Ag3VF7 (Cm)

This crystal was built from Ag3MnF7 (Cm) by replacing Mn by V.

PBEsol: plane-wave DFT (our DFT code), gave the structure
PET-OMat-S: machine-learned potential, relaxed for itself

Computing times, on virtual CPUs of a shared AMD EPYC server
Method | k-points | One run
PBEsol (our DFT code) | 6×6×6 | 2.8 min on 1 CPU
MS-PBEl (VASP) | 6×6×6 | not given
r2SCAN (Quantum ESPRESSO) | 6×6×6 | not given
HSE06 (VASP) | 3×3×3 | not given
PET-OMat-S | n/a | under 1 s on 1 CPU
One run is the wall time to compute the 11-atom cell from scratch, at fixed geometry with those k-points, plus any analysis of its bands, orbitals and charges, which differs between methods.

PBEsol often misses the gap of magnetic compounds like this one. Bulk Ag3VF7 was computed with parallel spins. At its relaxed geometry under PBEsol, the lower of two antiparallel starts ends within 15 meV per magnetic atom, so the true order is left open.

Formation energy (eV/atom): PBEsol gives −1.758
Spin moment per atom (μB): PBEsol gives 0.09
Volume per atom (Å³): PBEsol gives 14.05, PET-OMat-S gives 15.38

It has no band gap in PBEsol. Local-orbital LDA in the program CP2K has no result, as it didn't converge within the allowed steps. The hybrid HSE06 in our DFT code has no result, as its relaxation didn't settle in 14 steps.

At 0 K, PET-OMat-S finds it unstable, with imaginary vibration at the zone centre (down to 83i cm⁻¹).

The crystal is monoclinic (Cm). Its primitive cell in POSCAR format:
Ag3VF7
1.0
4.3404 -3.5517 0.1736
4.3404 3.5517 0.1736
-3.4132 0 4.8769
F V Ag
7 1 3
Direct
0.3916 0.3916 0.2103
0.5976 0.5976 0.7972
0.986 0.986 0.2808
0.8482 0.4827 0.2362
0.4827 0.8482 0.2362
0.1619 0.5366 0.7992
0.5366 0.1619 0.7992
0.507 0.507 0.0213
0.057 0.057 0.9728
0.7862 0.2285 0.5481
0.2285 0.7862 0.5481

V has 6 F at 1.82 to 1.88 Å.